Relaxed structures: FeGe2

In FeGe2, every Ge atom was replaced by Si or Pb. Each began in the structure of FeGe2, and the atoms and the lattice relaxed within its symmetry.

FeGe2 (P42/mnm), relaxed in PBE0 (VASP):
{"group": "P4_2/mnm", "cell": {"a": 5.778, "c": 2.896}, "sites": [["Fe", "2a", 0, 0, 0], ["Ge", "4f", 0.2195, 0.7805, 0.5]]}

FeSi2 (P42/mnm), relaxed in PBE0 (VASP):
{"group": "P4_2/mnm", "cell": {"a": 5.549, "c": 2.758}, "sites": [["Fe", "2a", 0, 0, 0], ["Si", "4f", 0.2199, 0.7801, 0.5]]}

FeSi2 (P42/mnm), held on the lattice of FeGe2, relaxed in r2SCAN (our DFT code):
{"group": "P4_2/mnm", "cell": {"a": 5.797, "c": 2.928}, "sites": [["Fe", "2a", 0, 0, 0], ["Si", "4f", 0.2173, 0.7827, 0.5]]}

FeSi2 (P42/mnm), held on the lattice of FeGe2, relaxed in PBEsol (our DFT code):
{"group": "P4_2/mnm", "cell": {"a": 5.781, "c": 2.908}, "sites": [["Fe", "2a", 0, 0, 0], ["Si", "4f", 0.2184, 0.7816, 0.5]]}

FeSi2 (P42/mnm), held on the lattice of FeGe2, relaxed in HSE06 (our DFT code):
{"group": "P4_2/mnm", "cell": {"a": 5.776, "c": 2.9}, "sites": [["Fe", "2a", 0, 0, 0], ["Si", "4f", 0.217, 0.783, 0.5]]}
